WMo2Ni (R-3m)

WMo2Ni was modelled from NbMo2Ni (R-3m; itself made from Mo by substitution) by replacing Nb by W.

How was it computed?
Structure relaxed by r2SCAN in our DFT code. Also run on that structure: the hybrid HSE06 (our DFT code). Relaxed separately: PBEsol (our DFT code) and the machine-learned potential PET-OMat-S.

Computing times, on virtual CPUs of a shared AMD EPYC server
Method | k-points | One run
r2SCAN (our DFT code) | 16×16×16 | 97 s on 1 CPU
r2SCAN (VASP) | 16×16×16 | not given
PBEsol (our DFT code) | 16×16×16 | 69 s on 1 CPU
r2SCAN-L (VASP) | 16×16×16 | not given
r2SCAN+rVV10 (our DFT code) | 16×16×16 | 59 s on 1 CPU
HSE06 (our DFT code) | 13×13×13 | 50 s on 12 CPUs
HSEsol (our DFT code) | 13×13×13 | 41 s on 12 CPUs
PET-OMat-S | n/a | under 1 s on 1 CPU
PBEsol+DMFT (w2dynamics) | 14×14×14 | not given
One run is the wall time to compute the 4-atom cell from scratch, at fixed geometry with those k-points, plus any analysis of its bands, orbitals and charges, which differs between methods. DMFT's k-points and times are for primitive cells, which can have fewer atoms, and one run covers its bands and all the iterations of its loop.

A machine-learned potential finds that this structure, once disturbed, distorts and gains at least 281 meV per atom. The properties listed below are for a state with no moment on Ni. The Fermi velocity is from interpolated bands, which at times puts it 10 to 20% too low. HSE06 tends to make a metal's bands too wide and its moments too large, so a GGA is often nearer to measurement. The density of states is a broadened average over interpolated bands, and can be 20% or more from the value at the Fermi level itself.

Where are the atoms?
data_WMo2Ni
_symmetry_space_group_name_H-M 'R-3m'
_symmetry_Int_Tables_number 166
_cell_length_a 2.712
_cell_length_b 2.712
_cell_length_c 27.753
_cell_angle_alpha 90
_cell_angle_beta 90
_cell_angle_gamma 120
loop_
_atom_site_label
_atom_site_fract_x
_atom_site_fract_y
_atom_site_fract_z
Ni1 0 0 0
W1 0 0 0.5
Mo1 0 0 0.2562

What does the calculation predict?
Formation energy (eV/atom): r2SCAN gives 0.386, PBEsol gives 0.326, PET-OMat-S gives 0.325
Volume per atom (Å³): r2SCAN gives 14.73, PBEsol gives 14.49, PET-OMat-S gives 14.97
Density of states at E_F (states/eV per atom): r2SCAN gives 0.87, HSE06 gives 0.66, PBEsol gives 0.93
Highest phonon at Γ (cm⁻¹): PBEsol gives 250, PET-OMat-S gives 226
Mean Fermi velocity (10⁵ m/s): r2SCAN gives 4.5, HSE06 gives 5.5, PBEsol gives 4.3

It has no band gap in r2SCAN, and the states at the Fermi level are mainly Mo d and Ni d. It has none in HSE06 or HSEsol either. Dynamical mean-field theory (PBEsol+DMFT in w2dynamics; U = 3.2 eV and J = 0.53 eV on Mo d; U = 8.5 eV and J = 0.93 eV on Ni d) describes the paramagnet at 600 K. Such results depend on U and J. The paramagnet is a Fermi liquid. It has a mass enhancement of 1.2 and no large unscreened d moment.

What is known of its stability?
At 0 K, PBEsol finds it unstable, with imaginary vibration at the zone centre (down to 29i cm⁻¹). In r2SCAN it is unstable against its elements.